Relaxed structures: Zr3GeO8

In Zr3GeO8, one Zr atom in 6 (4-fold site) was replaced by Sc, Lu or Ta. All runs used one cell of 24 atoms, in which the atoms and the lattice relaxed.

Sc substituting for Zr (4-fold site) in Zr3GeO8 (I-42m), 1 in 6, spin-polarized, relaxed in r2SCAN (VASP):
24
Lattice="-2.5142 2.5147 -5.2251 2.5142 -2.5147 -5.2251 -5.0296 -5.0305 0" pbc="T T T"
O -3.931 -4.004 -9.523
O -1.066 -1.078 -9.509
Zr -2.515 -5.03 -7.829
Sc -5.029 -2.516 -7.832
O -4.025 -4.043 -6.867
O -0.966 -0.983 -6.895
O -1.445 -3.57 -6.159
O 1.444 -1.46 -6.159
O -3.55 -1.4 -6.159
O -1.479 1.4 -6.159
Zr -5.017 -5.023 -5.227
Zr -0.013 -5.038 -5.227
Ge -2.518 -2.5 -5.227
Ge -2.511 2.5 -5.227
O -3.613 -3.542 -4.298
O -1.449 -1.437 -4.284
O -0.988 -4.036 -3.583
O -4.052 -0.975 -3.554
O 0.987 -0.994 -3.583
O -0.977 0.974 -3.554
Zr 0 -2.515 -2.618
Zr -2.514 0 -2.616
O -1.549 -1.533 -1.67
O -3.52 -3.503 -1.642

Sc substituting for Zr (4-fold site) in Zr3GeO8 (I-42m), 1 in 6, spin-polarized, relaxed in PBEsol (VASP):
24
Lattice="-2.5053 2.5054 -5.193 2.5053 -2.5054 -5.193 -5.0123 -5.0125 0" pbc="T T T"
O -3.908 -3.988 -9.452
O -1.07 -1.076 -9.438
Zr -2.507 -5.012 -7.778
Sc -5.012 -2.507 -7.786
O -4.009 -4.018 -6.818
O -0.967 -0.985 -6.843
O -1.439 -3.565 -6.135
O -3.538 -1.386 -6.132
O 1.438 -1.447 -6.135
O -1.474 1.385 -6.132
Zr -4.998 -5.004 -5.194
Zr -0.015 -5.021 -5.194
Ge -2.511 -2.492 -5.194
Ge -2.501 2.491 -5.194
O -3.61 -3.531 -4.259
O -1.436 -1.43 -4.245
O -4.019 -6.005 -3.568
O -0.995 -4.019 -3.568
O -4.031 -0.977 -3.541
O -0.98 0.976 -3.541
Zr 0 -2.506 -2.606
Zr -2.506 0 -2.6
O -3.509 -3.5 -1.625
O -1.539 -1.521 -1.65

Lu substituting for Zr (4-fold site) in Zr3GeO8 (I-42m), 1 in 6, spin-polarized, relaxed in r2SCAN (VASP):
24
Lattice="-2.5302 2.5322 -5.2417 2.5302 -2.5322 -5.2417 -5.0627 -5.0667 0" pbc="T T T"
O -3.986 -4.015 -9.536
O -1.002 -1.136 -9.547
Lu -5.062 -2.534 -7.851
O -0.971 -0.965 -6.931
O -4.002 -4.136 -6.833
O -1.416 -3.526 -6.18
O 1.415 -1.539 -6.18
O -3.603 -1.445 -6.187
O -1.458 1.444 -6.187
Zr 0 -5.051 -5.243
Ge -2.544 -2.517 -5.243
Zr -0.001 -0.015 -5.243
Ge -2.518 2.516 -5.243
O -3.608 -3.585 -4.294
O -1.529 -1.397 -4.306
O -6.021 -4.089 -3.558
O -0.934 -4.012 -3.643
O 0.933 -1.053 -3.643
O -4.104 -0.979 -3.558
Zr -5.062 -2.534 -2.621
Zr -0.001 -2.533 -2.622
Zr -2.531 -0.001 -2.63
O -1.56 -1.569 -1.689
O -3.592 -3.464 -1.591

Lu substituting for Zr (4-fold site) in Zr3GeO8 (I-42m), 1 in 6, spin-polarized, relaxed in PBEsol (VASP):
24
Lattice="-2.5216 2.5226 -5.2113 2.5216 -2.5226 -5.2113 -5.0438 -5.0458 0" pbc="T T T"
O -3.959 -3.998 -9.47
O -1.01 -1.129 -9.478
Zr -2.522 -5.046 -7.812
Lu -5.044 -2.523 -7.807
O -0.973 -0.968 -6.88
O -3.986 -4.107 -6.786
O -1.41 -3.523 -6.16
O 1.41 -1.522 -6.16
O -3.588 -1.427 -6.16
O -1.456 1.427 -6.16
Zr 0 -5.034 -5.212
Ge -2.534 -2.509 -5.212
Zr 0 -0.012 -5.212
Ge -2.51 2.509 -5.212
O -3.607 -3.571 -4.259
O -1.512 -1.394 -4.267
O -0.941 -3.994 -3.63
O 0.941 -1.052 -3.63
O -6.006 -4.066 -3.547
O -4.081 -0.98 -3.547
Zr 0 -2.523 -2.611
Zr -2.522 0 -2.614
O -1.549 -1.555 -1.669
O -3.579 -3.462 -1.575

Ta substituting for Zr (4-fold site) in Zr3GeO8 (I-42m), 1 in 6, spin-polarized, relaxed in r2SCAN (VASP):
24
Lattice="-2.5047 2.5008 -5.235 2.5047 -2.5008 -5.235 -5.0256 -5.0178 0" pbc="T T T"
Ge -0.012 -0.01 -10.466
O -3.89 -4.022 -9.551
O -1.139 -1.021 -9.525
Zr -2.509 -0.004 -7.822
O -4.09 -3.993 -6.951
O -0.957 -1.002 -6.894
O -3.535 -6.389 -6.161
O -1.499 -3.639 -6.161
O -3.494 -1.358 -6.161
O -1.524 1.35 -6.161
Zr -5.021 -5 -5.239
Ge -2.501 -2.499 -5.231
Zr -5.022 -0.026 -5.239
O -3.648 -3.505 -4.316
O -1.374 -1.488 -4.29
O -4.023 -0.969 -3.566
O -0.994 0.961 -3.566
O -4.005 -5.957 -3.529
O -1.028 -4.07 -3.529
Ta -2.517 -5.014 -2.649
Zr -5.022 -2.513 -2.637
Zr -2.509 -0.004 -2.621
O -3.448 -3.534 -1.716
O -1.556 -1.507 -1.659

Ta substituting for Zr (4-fold site) in Zr3GeO8 (I-42m), 1 in 6, spin-polarized, relaxed in PBEsol (VASP):
24
Lattice="-2.4899 2.4848 -5.2052 2.4899 -2.4848 -5.2052 -5.0125 -5.0024 0" pbc="T T T"
O -3.906 -3.969 -9.46
O -1.139 -1.025 -9.46
Zr -2.498 -0.008 -7.786
O -4.095 -3.972 -6.887
O -0.966 -1.003 -6.838
O -3.508 -1.393 -6.153
O -1.488 1.376 -6.153
O -3.532 -6.352 -6.148
O -1.497 -3.636 -6.148
Zr -5.018 -4.988 -5.209
Ge -2.494 -2.502 -5.195
Ge 2.477 -2.484 -5.195
Zr -4.991 -0.031 -5.209
O -3.612 -3.535 -4.255
O -1.367 -1.477 -4.255
O -3.997 -0.986 -3.568
O -0.999 0.97 -3.568
O -3.984 -5.942 -3.528
O -1.045 -4.046 -3.528
Ta -2.514 -4.994 -2.636
Zr -5.004 -2.509 -2.613
Zr -2.498 -0.008 -2.611
O -3.424 -3.532 -1.681
O -1.54 -1.498 -1.633
